Y3Sc2InN6 (P3m1)

The starting structure is that of ScN (Fm-3m), with 1/2 of the Sc replaced by Y and 1/6 of the Sc replaced by In in one ordered arrangement.

Method
VASP relaxed the cell in PBE, with PBE PAW potentials (N, Sc_sv, Y_sv, In_d), a 520 eV cutoff, Gaussian smearing of 0.02 eV. A copy was also relaxed with the machine-learned potential PET-OMat-S+D3(BJ).

Computing times, on virtual CPUs of a shared server
Method | k-points | One run
PBE (VASP) | 9×9×2 | 2.4 min on 2 CPUs
PET-OMat-S+D3(BJ) | n/a | under 1 s on 1 CPU
One run is the wall time to compute the 12-atom cell from scratch, at fixed geometry with those k-points, plus any analysis of its bands, orbitals and charges, which differs between methods.

Structure
The crystal is trigonal (P3m1). Its primitive cell in POSCAR format:
Y3Sc2InN6
1.0
3.3717 0 0
-1.6859 2.92 0
0 0 16.2917
N Sc Y In
6 2 3 1
Direct
0.3333 0.6667 0.9153
0 0 0.7583
0.6667 0.3333 0.5866
0.3333 0.6667 0.42
0 0 0.2479
0.6667 0.3333 0.0722
0 0 0.9933
0.6667 0.3333 0.8371
0.3333 0.6667 0.6704
0.6667 0.3333 0.3362
0.3333 0.6667 0.1596
0 0 0.5032

Y has 6 N at 2.38 to 2.42 Å; Sc has 6 N at 2.33 Å; In has 6 N at 2.37 Å.

Properties
Property | PBE | PET-OMat-S+D3(BJ)
Formation energy (eV/atom) | −1.416 | −1.625
Bulk modulus (GPa) | n/a | 172

Stability
At 0 K, PET-OMat-S+D3(BJ) finds no imaginary vibration in a supercell of 48 atoms.